Relaxed structures: CrSb2

In CrSb2, the spins of the Cr atoms were started parallel, alternating in sign from one plane of Cr to the next, or absent. The atoms, the lattice and the sizes of the moments relaxed in each state.

CrSb2 (I4/mcm), spins ferromagnetic, relaxed in PBE (VASP):
{"group": "I4/mcm", "cell": {"a": 6.533, "c": 5.757}, "sites": [["Cr", "4a", 0, 0, 0.25], ["Sb", "8h", 0.1594, 0.3406, 0]]}

CrSb2 (I4/mcm), spins alternating (001) planes, relaxed in PBE (VASP):
{"group": "I4/mcm", "cell": {"a": 6.55, "c": 5.978}, "sites": [["Cr", "4a", 0, 0, 0.25], ["Sb", "8h", 0.1575, 0.3425, 0.5]]}

CrSb2 (I4/mcm), spins alternating (100) planes, relaxed in PBE (VASP):
{"group": "I4/mcm", "cell": {"a": 6.499, "c": 5.689}, "sites": [["Cr", "4a", 0, 0, 0.25], ["Sb", "8h", 0.16, 0.34, 0]]}

CrSb2 (started in I4/mcm), spins alternating (110) planes, relaxed in PBE (VASP):
{"group": "Fmmm", "cell": {"a": 5.725, "b": 9.264, "c": 9.271}, "sites": [["Cr", "8f", 0.25, 0.25, 0.25], ["Sb", "8h", 0, 0.1599, 0.5], ["Sb", "8i", 0, 0, 0.1596]]}

CrSb2 (I4/mcm), no spin, relaxed in PBE (VASP):
{"group": "I4/mcm", "cell": {"a": 6.465, "c": 5.597}, "sites": [["Cr", "4a", 0, 0, 0.25], ["Sb", "8h", 0.1607, 0.3393, 0]]}
